Relaxed structures: BaPb2Nb2O8

In BaPb2Nb2O8, every Nb atom was replaced by P or Ta. Each began in the structure of BaPb2Nb2O8, and the atoms and the lattice relaxed within its symmetry.

BaPb2Nb2O8 (R3m), relaxed in OFR2 (VASP):
{"group": "R3m", "cell": {"a": 5.985, "c": 20.886}, "sites": [["Ba", "3a", 0, 0, 0.8011], ["Nb", "3a", 0, 0, 0.4071], ["Nb", "3a", 0, 0, 0.5963], ["O", "3a", 0, 0, 0.3199], ["O", "3a", 0, 0, 0.6823], ["O", "9b", 0.0005, 0.5003, 0.7739], ["O", "9b", 0.1715, 0.3429, 0.5685], ["Pb", "3a", 0, 0, 0.1854], ["Pb", "3a", 0, 0, 0.9806]]}

BaPb2Nb2O8 (R3m), relaxed in LDA (SIESTA):
{"group": "R3m", "cell": {"a": 5.886, "c": 20.642}, "sites": [["Ba", "3a", 0, 0, 0.8013], ["Nb", "3a", 0, 0, 0.4048], ["Nb", "3a", 0, 0, 0.5955], ["O", "3a", 0, 0, 0.3158], ["O", "3a", 0, 0, 0.6826], ["O", "9b", 0.0048, 0.5024, 0.7712], ["O", "9b", 0.1733, 0.3466, 0.5678], ["Pb", "3a", 0, 0, 0.1936], ["Pb", "3a", 0, 0, 0.9892]]}

BaPb2P2O8 (R3m), relaxed in PBEsol (VASP):
{"group": "R3m", "cell": {"a": 5.498, "c": 20.661}, "sites": [["Ba", "3a", 0, 0, 0.2049], ["O", "3a", 0, 0, 0.3303], ["O", "3a", 0, 0, 0.6731], ["O", "9b", 0.0257, 0.5129, 0.2396], ["O", "9b", 0.1795, 0.359, 0.0977], ["P", "3a", 0, 0, 0.4046], ["P", "3a", 0, 0, 0.5981], ["Pb", "3a", 0, 0, 0.7816], ["Pb", "3a", 0, 0, 0.9953]]}

BaPb2P2O8 (R3m), relaxed in r2SCAN (VASP):
{"group": "R3m", "cell": {"a": 5.529, "c": 20.802}, "sites": [["Ba", "3a", 0, 0, 0.2045], ["O", "3a", 0, 0, 0.3311], ["O", "3a", 0, 0, 0.6728], ["O", "9b", 0.0296, 0.5148, 0.2407], ["O", "9b", 0.1814, 0.3628, 0.0971], ["P", "3a", 0, 0, 0.4044], ["P", "3a", 0, 0, 0.5987], ["Pb", "3a", 0, 0, 0.7802], ["Pb", "3a", 0, 0, 0.9946]]}

BaPb2P2O8 (R3m), relaxed in OFR2 (VASP):
{"group": "R3m", "cell": {"a": 5.494, "c": 20.691}, "sites": [["Ba", "3a", 0, 0, 0.7951], ["O", "3a", 0, 0, 0.3269], ["O", "3a", 0, 0, 0.6696], ["O", "9b", 0.0247, 0.5124, 0.2355], ["O", "9b", 0.1791, 0.3581, 0.0938], ["P", "3a", 0, 0, 0.402], ["P", "3a", 0, 0, 0.5953], ["Pb", "3a", 0, 0, 0.0048], ["Pb", "3a", 0, 0, 0.2186]]}

BaPb2P2O8 (R3m), relaxed in LDA (SIESTA):
{"group": "R3m", "cell": {"a": 5.417, "c": 20.385}, "sites": [["Ba", "3a", 0, 0, 0.7949], ["O", "3a", 0, 0, 0.3275], ["O", "3a", 0, 0, 0.67], ["O", "9b", 0.0212, 0.5106, 0.2346], ["O", "9b", 0.1771, 0.3543, 0.096], ["P", "3a", 0, 0, 0.4034], ["P", "3a", 0, 0, 0.595], ["Pb", "3a", 0, 0, 0.0027], ["Pb", "3a", 0, 0, 0.2147]]}

BaPb2Ta2O8 (R3m), relaxed in PBEsol (VASP):
{"group": "R3m", "cell": {"a": 6.006, "c": 20.809}, "sites": [["Ba", "3a", 0, 0, 0.8017], ["O", "3a", 0, 0, 0.3184], ["O", "3a", 0, 0, 0.6831], ["O", "9b", 0, 0.5, 0.7735], ["O", "9b", 0.1715, 0.3429, 0.5687], ["Pb", "3a", 0, 0, 0.186], ["Pb", "3a", 0, 0, 0.9813], ["Ta", "3a", 0, 0, 0.4067], ["Ta", "3a", 0, 0, 0.5962]]}

BaPb2Ta2O8 (R3m), relaxed in r2SCAN (VASP):
{"group": "R3m", "cell": {"a": 6.044, "c": 21.056}, "sites": [["Ba", "3a", 0, 0, 0.1987], ["O", "3a", 0, 0, 0.3175], ["O", "3a", 0, 0, 0.6795], ["O", "9b", 0.0018, 0.5009, 0.226], ["O", "9b", 0.0072, 0.5036, 0.7643], ["Pb", "3a", 0, 0, 0.0208], ["Pb", "3a", 0, 0, 0.8166], ["Ta", "3a", 0, 0, 0.4034], ["Ta", "3a", 0, 0, 0.5926]]}

BaPb2Ta2O8 (R3m), relaxed in OFR2 (VASP):
{"group": "R3m", "cell": {"a": 5.996, "c": 20.885}, "sites": [["Ba", "3a", 0, 0, 0.1986], ["O", "3a", 0, 0, 0.317], ["O", "3a", 0, 0, 0.6812], ["O", "9b", 0.01, 0.505, 0.7648], ["O", "9b", 0.167, 0.3341, 0.5596], ["Pb", "3a", 0, 0, 0.0192], ["Pb", "3a", 0, 0, 0.8142], ["Ta", "3a", 0, 0, 0.4036], ["Ta", "3a", 0, 0, 0.5931]]}

BaPb2Ta2O8 (R3m), relaxed in LDA (SIESTA):
{"group": "R3m", "cell": {"a": 5.886, "c": 20.626}, "sites": [["Ba", "3a", 0, 0, 0.1982], ["O", "3a", 0, 0, 0.3169], ["O", "3a", 0, 0, 0.6847], ["O", "9b", 0.0121, 0.5061, 0.7653], ["O", "9b", 0.1687, 0.3374, 0.5628], ["Pb", "3a", 0, 0, 0.0099], ["Pb", "3a", 0, 0, 0.8062], ["Ta", "3a", 0, 0, 0.4042], ["Ta", "3a", 0, 0, 0.5956]]}
